Relaxed structures: Ge2Si

The amount of Mn in Ge2Si was varied, by putting it in place of one Si atom (next to 4 Ge) in cells of 24 and 12 atoms. In each cell the atoms and the lattice relaxed.

Ge2Si (C2/m), relaxed in r2SCAN (VASP):
{"group": "C2/m", "cell": {"a": 20.512, "b": 3.954, "c": 6.836, "beta": 109.44}, "sites": [["Ge", "4i", 0.0199, 0, 0.1912], ["Ge", "4i", 0.1451, 0.5, 0.8069], ["Ge", "4i", 0.1467, 0, 0.3176], ["Ge", "4i", 0.1887, 0.5, 0.1875], ["Si", "4i", 0.0207, 0.5, 0.6831], ["Si", "4i", 0.1874, 0, 0.6885]]}

Ge2Si (C2/m), relaxed in PBE (GPAW):
{"group": "C2/m", "cell": {"a": 20.783, "b": 4.008, "c": 6.924, "beta": 109.42}, "sites": [["Ge", "4i", 0.0198, 0, 0.1917], ["Ge", "4i", 0.145, 0.5, 0.8061], ["Ge", "4i", 0.1468, 0, 0.318], ["Ge", "4i", 0.1888, 0.5, 0.1874], ["Si", "4i", 0.0207, 0.5, 0.6822], ["Si", "4i", 0.1874, 0, 0.6885]]}

Mn substituting for Si (next to 4 Ge) in Ge2Si (C2/m), 12.5% Mn, spin-polarized, relaxed in r2SCAN (VASP):
24
Lattice="-2.2869 3.9719 6.4677 -0.0105 7.9423 -0.0028 -7.983 -1.9727 -6.4684" pbc="T T T"
Ge -8.015 1.999 -5.235
Ge -8.027 5.971 -5.245
Ge -5.695 1.997 -4.425
Ge -5.711 5.97 -4.425
Si -9.14 7.969 -2.057
Si -5.723 1.999 -2.026
Si -9.114 3.974 -2.045
Mn -5.706 5.976 -1.989
Ge -6.877 7.992 -1.259
Ge -3.465 1.989 -1.215
Ge -6.849 3.953 -1.247
Ge -3.392 5.942 -1.179
Ge -3.427 1.99 1.246
Ge -6.835 3.976 1.198
Ge -6.838 7.964 1.195
Ge -3.423 5.959 1.271
Si -1.152 1.986 2.046
Si -4.574 3.97 2.012
Si -4.576 7.947 2.01
Si -1.14 5.956 2.06
Ge -4.601 3.976 4.405
Ge -4.564 7.931 4.408
Ge -2.279 3.975 5.224
Ge -2.242 7.937 5.231

Mn substituting for Si (next to 4 Ge) in Ge2Si (C2/m), 12.5% Mn, spin-polarized, relaxed in PBE (GPAW):
24
Lattice="-2.3134 4.0214 6.54 -0.0036 8.0453 -0.0028 -8.0683 -2.0054 -6.5332" pbc="T T T"
Ge -8.098 2.017 -5.28
Ge -8.102 6.041 -5.276
Ge -5.745 2.019 -4.468
Ge -5.752 6.041 -4.425
Si -9.22 4.021 -2.068
Si -9.226 8.058 -2.077
Si -5.781 2.017 -2.046
Mn -5.781 6.037 -1.999
Ge -6.912 4.014 -1.272
Ge -6.922 8.066 -1.287
Ge -3.498 2.015 -1.228
Ge -3.478 6.026 -1.216
Ge -6.904 4.018 1.217
Ge -6.901 8.058 1.21
Ge -3.463 2.012 1.265
Ge -3.46 6.035 1.278
Si -4.614 4.022 2.035
Si -4.617 8.046 2.033
Si -1.164 2.013 2.076
Si -1.153 6.033 2.084
Ge -4.648 4.023 4.456
Ge -4.624 8.039 4.456
Ge -2.289 4.022 5.291
Ge -2.27 8.045 5.288

Mn substituting for Si (next to 4 Ge) in Ge2Si (C2/m), 25% Mn, spin-polarized, relaxed in r2SCAN (VASP):
12
Lattice="-0.0009 -3.9596 0.0007 -2.3372 -0.0017 6.4479 -8.0789 1.9791 -6.4118" pbc="T T T"
Ge -8.108 -1.979 -5.159
Ge -5.754 -1.974 -4.372
Si -9.287 -0.002 -1.992
Mn -5.789 -1.985 -1.912
Ge -3.424 -1.983 -1.233
Ge -7.034 -0.005 -1.223
Ge -3.456 -1.982 1.224
Ge -6.92 0.003 1.231
Si -4.619 -0.001 1.987
Si -1.174 -1.978 2.059
Ge -4.619 -0.005 4.382
Ge -2.318 -0.001 5.229

Mn substituting for Si (next to 4 Ge) in Ge2Si (C2/m), 25% Mn, spin-polarized, relaxed in PBE (GPAW):
12
Lattice="-0.001 -4.0151 0.0005 -2.3565 -0.0013 6.5077 -8.1321 2.0062 -6.4662" pbc="T T T"
Ge -8.156 -2.008 -5.183
Ge -5.772 -2.004 -4.368
Si -9.35 -0.002 -2.016
Mn -5.852 -2.012 -1.928
Ge -3.497 -2.011 -1.269
Ge -7.05 -0.005 -1.257
Ge -3.487 -2.009 1.23
Ge -6.958 0.001 1.246
Si -4.64 -0.001 2.009
Si -1.183 -2.007 2.076
Ge -4.665 -0.004 4.428
Ge -2.328 -0.001 5.284
